Relaxed structures: ZrTiSi2

One point defect at a time was put into ZrTiSi2: Si vacancy (next to 2 Si, 3 Ti and 4 Zr); Ti vacancy; Ti-on-Zr antisite. The perfect cell has 32 atoms. Its lattice was held, and the atoms relaxed.

A neutral Si vacancy (next to 2 Si, 3 Ti and 4 Zr) in ZrTiSi2 (Pmn21), 32-atom cell, relaxed in PBE:
31
Lattice="0 6.7708 5.1832 0 -6.7708 5.1832 7.4566 0 5.1832" pbc="T T T"
Zr 0 0.516 1.96
Si 0 -2.055 3.332
Si 0 -5.253 4.439
Zr 1.888 -0.52 4.53
Zr 5.61 -0.496 4.528
Si 3.726 1.512 4.469
Ti 0 -2.877 5.837
Si 1.81 2.06 5.835
Ti 0 3.893 5.841
Si 1.853 -4.678 5.919
Ti 3.736 -2.893 5.854
Si 5.604 2.093 5.919
Ti 3.721 3.878 5.854
Si 5.59 -1.5 7.044
Si 1.866 5.271 7.044
Si 1.867 -1.512 7.054
Zr 0 0.503 7.089
Zr 3.73 0.522 7.127
Ti 1.89 -3.883 8.439
Ti 5.594 -3.879 8.419
Ti 1.863 2.892 8.419
Ti 5.567 2.888 8.439
Si 0 -2.14 8.526
Si 3.726 -2.092 8.526
Si 3.731 4.679 8.526
Zr 1.847 -0.496 9.711
Zr 5.569 -0.52 9.714
Si 3.731 1.512 9.652
Si 5.646 2.06 11.018
Si 5.589 -1.512 12.237
Zr 3.727 0.522 12.31

A neutral Ti-on-Zr antisite in ZrTiSi2 (Pmn21), 32-atom cell, relaxed in PBE:
32
Lattice="0 6.7708 5.1832 0 -6.7708 5.1832 7.4566 0 5.1832" pbc="T T T"
Ti 0 0.502 1.926
Si 0 -2.072 3.32
Si 0 1.48 4.389
Si 0 -5.283 4.473
Zr 1.862 -0.502 4.52
Zr 5.598 -0.513 4.531
Si 3.74 1.507 4.459
Ti 0 -2.883 5.836
Ti 3.728 -2.887 5.845
Ti 0 3.889 5.831
Ti 3.728 3.884 5.845
Si 1.835 -4.712 5.947
Si 1.857 2.091 5.907
Si 5.622 2.059 5.947
Si 1.866 -1.502 7.04
Si 5.618 -1.465 7.042
Si 1.838 5.305 7.042
Zr 0 0.511 7.115
Zr 3.723 0.514 7.124
Ti 1.864 -3.892 8.428
Ti 5.606 -3.884 8.436
Ti 1.851 2.887 8.436
Ti 5.592 2.879 8.428
Si 0 -2.095 8.502
Si 3.736 -2.09 8.506
Si 3.721 4.68 8.506
Si 3.716 1.507 9.642
Zr 1.859 -0.513 9.714
Zr 5.594 -0.502 9.703
Si 5.6 2.091 11.09
Si 5.59 -1.502 12.223
Zr 3.734 0.514 12.307
